Relaxed structures: InGa3SbAs3

In InGa3SbAs3, every Ga atom was replaced by B or Al. Each began in the structure of InGa3SbAs3, and the atoms and the lattice relaxed within its symmetry.

InGa3SbAs3 (Pm), relaxed in HISS:
{"group": "Pm", "cell": {"a": 6.816, "b": 4.126, "c": 7.157, "beta": 90.03}, "sites": [["As", "1a", 0.1326, 0, 0.1573], ["As", "1b", 0.1329, 0.5, 0.6759], ["As", "1b", 0.6058, 0.5, 0.3335], ["Ga", "1a", 0.0198, 0, 0.8338], ["Ga", "1a", 0.492, 0, 0.1753], ["Ga", "1b", 0.4924, 0.5, 0.657], ["In", "1b", 0.9924, 0.5, 0.334], ["Sb", "1a", 0.6326, 0, 0.8332]]}

InB3SbAs3 (Pm), relaxed in PBEsol:
{"group": "Pm", "cell": {"a": 6.121, "b": 3.595, "c": 6.437, "beta": 90.24}, "sites": [["As", "1a", 0.1532, 0, 0.1231], ["As", "1b", 0.149, 0.5, 0.6979], ["As", "1b", 0.5672, 0.5, 0.3398], ["B", "1a", 0.0289, 0, 0.8323], ["B", "1a", 0.4867, 0, 0.1705], ["B", "1b", 0.4926, 0.5, 0.6635], ["In", "1b", 0.9804, 0.5, 0.3385], ["Sb", "1a", 0.6423, 0, 0.8344]]}

InB3SbAs3 (Pm), relaxed in HISS:
{"group": "Pm", "cell": {"a": 6.104, "b": 3.601, "c": 6.407, "beta": 90.29}, "sites": [["As", "1a", 0.1519, 0, 0.1253], ["As", "1b", 0.1482, 0.5, 0.6971], ["As", "1b", 0.5698, 0.5, 0.3393], ["B", "1a", 0.029, 0, 0.833], ["B", "1a", 0.4861, 0, 0.1711], ["B", "1b", 0.4925, 0.5, 0.6633], ["In", "1b", 0.9822, 0.5, 0.3372], ["Sb", "1a", 0.6408, 0, 0.8337]]}

InB3SbAs3 (Pm), relaxed in HSE06:
{"group": "Pm", "cell": {"a": 6.132, "b": 3.616, "c": 6.439, "beta": 90.26}, "sites": [["As", "1a", 0.1523, 0, 0.1246], ["As", "1b", 0.1484, 0.5, 0.6975], ["As", "1b", 0.5688, 0.5, 0.3394], ["B", "1a", 0.0292, 0, 0.8329], ["B", "1a", 0.4862, 0, 0.1711], ["B", "1b", 0.4924, 0.5, 0.6634], ["In", "1b", 0.9817, 0.5, 0.3374], ["Sb", "1a", 0.6413, 0, 0.8337]]}

InAl3SbAs3 (Pm), relaxed in PBEsol:
{"group": "Pm", "cell": {"a": 6.848, "b": 4.154, "c": 7.194, "beta": 90.01}, "sites": [["Al", "1a", 0.0218, 0, 0.8331], ["Al", "1a", 0.4921, 0, 0.1767], ["Al", "1b", 0.4918, 0.5, 0.6559], ["As", "1a", 0.1327, 0, 0.1576], ["As", "1b", 0.1322, 0.5, 0.6762], ["As", "1b", 0.6047, 0.5, 0.3324], ["In", "1b", 0.9912, 0.5, 0.3342], ["Sb", "1a", 0.6338, 0, 0.8339]]}

InAl3SbAs3 (Pm), relaxed in HISS:
{"group": "Pm", "cell": {"a": 6.83, "b": 4.143, "c": 7.178, "beta": 90.01}, "sites": [["Al", "1a", 0.0215, 0, 0.8334], ["Al", "1a", 0.4919, 0, 0.1767], ["Al", "1b", 0.4919, 0.5, 0.6558], ["As", "1a", 0.1325, 0, 0.1578], ["As", "1b", 0.1322, 0.5, 0.6758], ["As", "1b", 0.6054, 0.5, 0.3326], ["In", "1b", 0.9918, 0.5, 0.3341], ["Sb", "1a", 0.6333, 0, 0.8338]]}

InAl3SbAs3 (Pm), relaxed in HSE06:
{"group": "Pm", "cell": {"a": 6.861, "b": 4.162, "c": 7.213, "beta": 90.01}, "sites": [["Al", "1a", 0.0216, 0, 0.8333], ["Al", "1a", 0.492, 0, 0.1764], ["Al", "1b", 0.4919, 0.5, 0.6561], ["As", "1a", 0.1328, 0, 0.1572], ["As", "1b", 0.1324, 0.5, 0.6764], ["As", "1b", 0.6046, 0.5, 0.3327], ["In", "1b", 0.9917, 0.5, 0.3341], ["Sb", "1a", 0.6335, 0, 0.8338]]}

InAl3SbAs3 (Pm), held on the lattice of InGa3SbAs3, relaxed in r2SCAN:
{"group": "Pm", "cell": {"a": 6.858, "b": 4.149, "c": 7.196, "beta": 90.04}, "sites": [["Al", "1a", 0.0217, 0, 0.8332], ["Al", "1a", 0.4917, 0, 0.1766], ["Al", "1b", 0.4915, 0.5, 0.6558], ["As", "1a", 0.1333, 0, 0.1569], ["As", "1b", 0.1328, 0.5, 0.6766], ["As", "1b", 0.6042, 0.5, 0.3327], ["In", "1b", 0.9911, 0.5, 0.3342], ["Sb", "1a", 0.6341, 0, 0.8339]]}

InAl3SbAs3 (Pm), held on the lattice of InGa3SbAs3, relaxed in PBEsol:
{"group": "Pm", "cell": {"a": 6.84, "b": 4.139, "c": 7.179, "beta": 90.04}, "sites": [["Al", "1a", 0.0217, 0, 0.8331], ["Al", "1a", 0.492, 0, 0.1767], ["Al", "1b", 0.4916, 0.5, 0.6559], ["As", "1a", 0.1329, 0, 0.1575], ["As", "1b", 0.1323, 0.5, 0.676], ["As", "1b", 0.6048, 0.5, 0.3326], ["In", "1b", 0.9908, 0.5, 0.3342], ["Sb", "1a", 0.6341, 0, 0.8341]]}

InAl3SbAs3 (Pm), held on the lattice of InGa3SbAs3, relaxed in HISS:
{"group": "Pm", "cell": {"a": 6.816, "b": 4.126, "c": 7.157, "beta": 90.03}, "sites": [["Al", "1a", 0.0215, 0, 0.8333], ["Al", "1a", 0.4919, 0, 0.1767], ["Al", "1b", 0.4917, 0.5, 0.6558], ["As", "1a", 0.1326, 0, 0.1577], ["As", "1b", 0.1323, 0.5, 0.6757], ["As", "1b", 0.6054, 0.5, 0.3327], ["In", "1b", 0.9915, 0.5, 0.334], ["Sb", "1a", 0.6336, 0, 0.834]]}

InAl3SbAs3 (Pm), held on the lattice of InGa3SbAs3, relaxed in HSE06:
{"group": "Pm", "cell": {"a": 6.862, "b": 4.158, "c": 7.21, "beta": 90.04}, "sites": [["Al", "1a", 0.0215, 0, 0.8333], ["Al", "1a", 0.4919, 0, 0.1764], ["Al", "1b", 0.4918, 0.5, 0.6561], ["As", "1a", 0.1329, 0, 0.1571], ["As", "1b", 0.1325, 0.5, 0.6763], ["As", "1b", 0.6046, 0.5, 0.3328], ["In", "1b", 0.9915, 0.5, 0.3341], ["Sb", "1a", 0.6336, 0, 0.8339]]}
